Relaxed structures: AlBN2

One point defect at a time was put into AlBN2: N vacancy (next to 4 Al); N vacancy (next to 4 B); B interstitial. The perfect cell has 32 atoms. Its lattice was held, and the atoms relaxed.

A neutral N vacancy (next to 4 Al) in AlBN2 (P-4m2), 32-atom cell, spin-polarized, relaxed in r2SCAN (VASP):
{"group": "I-4m2", "cell": {"a": 5.595, "c": 16.399}, "sites": [["Al", "8i", 0, 0.2359, 0.9259], ["Al", "8i", 0, 0.2493, 0.4281], ["B", "8i", 0, 0.2491, 0.6972], ["B", "8i", 0, 0.2512, 0.197], ["N", "2b", 0, 0, 0.5], ["N", "2c", 0, 0.5, 0.25], ["N", "2d", 0, 0.5, 0.75], ["N", "4e", 0, 0, 0.2493], ["N", "4f", 0, 0.5, 0.5014], ["N", "16j", 0.2474, 0.2485, 0.3548]]}

A neutral N vacancy (next to 4 Al) in AlBN2 (P-4m2), 32-atom cell, spin-polarized, relaxed in PBEsol (VASP):
{"group": "I-4m2", "cell": {"a": 5.586, "c": 16.446}, "sites": [["Al", "8i", 0, 0.2354, 0.9259], ["Al", "8i", 0, 0.2493, 0.4276], ["B", "8i", 0, 0.2493, 0.6976], ["B", "8i", 0, 0.2511, 0.1973], ["N", "2b", 0, 0, 0.5], ["N", "2c", 0, 0.5, 0.25], ["N", "2d", 0, 0.5, 0.75], ["N", "4e", 0, 0, 0.2493], ["N", "4f", 0, 0.5, 0.5014], ["N", "16j", 0.2476, 0.2485, 0.3539]]}

A neutral N vacancy (next to 4 B) in AlBN2 (P-4m2), 32-atom cell, spin-polarized, relaxed in r2SCAN (VASP):
{"group": "I-4m2", "cell": {"a": 5.595, "c": 16.399}, "sites": [["Al", "8i", 0, 0.25, 0.4273], ["Al", "8i", 0, 0.2511, 0.9294], ["B", "8i", 0, 0.2158, 0.1909], ["B", "8i", 0, 0.2522, 0.697], ["N", "2a", 0, 0, 0], ["N", "2b", 0, 0, 0.5], ["N", "2d", 0, 0.5, 0.75], ["N", "4e", 0, 0, 0.25], ["N", "4f", 0, 0.5, 0.0017], ["N", "16j", 0.2483, 0.2503, 0.855]]}

A neutral N vacancy (next to 4 B) in AlBN2 (P-4m2), 32-atom cell, spin-polarized, relaxed in PBEsol (VASP):
{"group": "I-4m2", "cell": {"a": 5.586, "c": 16.446}, "sites": [["Al", "8i", 0, 0.25, 0.4272], ["Al", "8i", 0, 0.2516, 0.9293], ["B", "8i", 0, 0.2144, 0.1909], ["B", "8i", 0, 0.2526, 0.6973], ["N", "2a", 0, 0, 0], ["N", "2b", 0, 0, 0.5], ["N", "2d", 0, 0.5, 0.75], ["N", "4e", 0, 0, 0.2501], ["N", "4f", 0, 0.5, 0.0019], ["N", "16j", 0.2485, 0.2498, 0.8538]]}

A neutral B interstitial in AlBN2 (P-4m2), 32-atom cell, relaxed in r2SCAN (VASP):
33
Lattice="0 5.5948 0 -5.5948 0 0 2.7974 2.7974 8.1997" pbc="T T T"
N -4.194 4.145 0.011
N -1.407 4.145 0.011
N -4.151 1.445 0.119
N -1.45 1.445 0.119
Al -0.003 1.358 1.203
Al -2.8 4.114 1.195
Al -0.003 4.117 1.158
Al -2.8 1.372 1.291
N -0.003 5.505 2.319
N -2.8 2.764 2.437
N -0.003 2.755 2.382
N -2.8 5.509 2.376
B -4.213 2.738 3.238
B -1.388 2.738 3.238
B -4.246 5.516 3.188
B -1.355 5.516 3.188
N -1.339 6.864 4.027
N 1.333 6.864 4.027
N -1.363 4.151 4.112
N 1.357 4.151 4.112
B -2.8 6.756 4.793
B -2.8 4.295 4.937
B -0.003 4.157 4.99
B -0.003 6.869 4.956
B -2.8 2.572 5.362
N -2.8 5.606 5.764
N -0.003 2.721 5.87
N -0.003 5.519 5.851
N -2.8 3.389 6.394
Al -1.42 5.553 7.021
Al 1.414 5.553 7.021
Al -1.307 2.821 7.211
Al 1.301 2.821 7.211

A neutral B interstitial in AlBN2 (P-4m2), 32-atom cell, relaxed in PBEsol (VASP):
33
Lattice="0 5.586 0 -5.586 0 0 2.793 2.793 8.2229" pbc="T T T"
N -4.19 4.141 0.009
N -1.402 4.141 0.009
N -4.146 1.445 0.117
N -1.446 1.445 0.118
Al -0.003 1.35 1.213
Al -2.796 4.103 1.199
Al -0.003 4.104 1.166
Al -2.796 1.364 1.299
N -0.003 5.488 2.344
N -0.003 2.747 2.408
N -2.796 5.494 2.401
N -2.796 2.756 2.458
B -4.236 5.499 3.202
B -1.356 5.499 3.202
B -4.202 2.729 3.255
B -1.389 2.729 3.255
N -1.339 6.853 4.037
N 1.333 6.853 4.038
N -1.368 4.139 4.131
N 1.362 4.139 4.131
B -2.796 6.746 4.786
B -0.003 4.145 5.003
B -2.796 4.308 4.957
B -0.003 6.859 4.967
B -2.796 2.563 5.381
N -2.796 5.616 5.768
N -0.003 2.709 5.865
N -0.003 5.506 5.853
N -2.796 3.426 6.383
Al -1.419 5.546 7.037
Al 1.413 5.546 7.037
Al -1.305 2.818 7.224
Al 1.299 2.819 7.224
